Relaxed structures: Mo

The amount of W in Mo was varied, by putting it in place of one Mo atom in cells of 32, 16 and 8 atoms. In each cell the atoms and the lattice relaxed.

Mo (Im-3m), relaxed in optB88-vdW (CP2K):
{"group": "Im-3m", "cell": {"a": 3.172}, "sites": [["Mo", "2a", 0, 0, 0]]}

W substituting for Mo in Mo (Im-3m), 3.12% W, relaxed in r2SCAN (our DFT code):
{"group": "Fm-3m", "cell": {"a": 12.606}, "sites": [["Mo", "4b", 0, 0, 0.5], ["Mo", "8c", 0.25, 0.25, 0.25], ["Mo", "24d", 0, 0.25, 0.25], ["Mo", "24e", 0, 0, 0.2499], ["Mo", "32f", 0.125, 0.125, 0.375], ["Mo", "32f", 0.1251, 0.1251, 0.1251], ["W", "4a", 0, 0, 0]]}

W substituting for Mo in Mo (Im-3m), 6.25% W, relaxed in r2SCAN (our DFT code):
{"group": "Pm-3m", "cell": {"a": 6.302}, "sites": [["Mo", "1b", 0.5, 0.5, 0.5], ["Mo", "3c", 0, 0.5, 0.5], ["Mo", "3d", 0, 0, 0.5], ["Mo", "8g", 0.2502, 0.2502, 0.2502], ["W", "1a", 0, 0, 0]]}

W substituting for Mo in Mo (Im-3m), 12.5% W, relaxed in r2SCAN (our DFT code):
{"group": "Im-3m", "cell": {"a": 6.305}, "sites": [["Mo", "6b", 0, 0, 0.5], ["Mo", "8c", 0.25, 0.25, 0.25], ["W", "2a", 0, 0, 0]]}

W substituting for Mo in Mo (Im-3m), 12.5% W, relaxed in LDA (ABINIT):
{"group": "Im-3m", "cell": {"a": 6.23}, "sites": [["Mo", "6b", 0, 0, 0.5], ["Mo", "8c", 0.25, 0.25, 0.25], ["W", "2a", 0, 0, 0]]}

W substituting for Mo in Mo (Im-3m), 12.5% W, relaxed in SCAN (VASP) (doubtful: differences from other cells or methods may come from unequal k-meshes, smearings or other settings):
{"group": "Im-3m", "cell": {"a": 6.292}, "sites": [["Mo", "6b", 0, 0, 0.5], ["Mo", "8c", 0.25, 0.25, 0.25], ["W", "2a", 0, 0, 0]]}

W substituting for Mo in Mo (Im-3m), 12.5% W, relaxed in optB88-vdW (CP2K):
{"group": "Im-3m", "cell": {"a": 6.345}, "sites": [["Mo", "6b", 0, 0, 0.5], ["Mo", "8c", 0.25, 0.25, 0.25], ["W", "2a", 0, 0, 0]]}
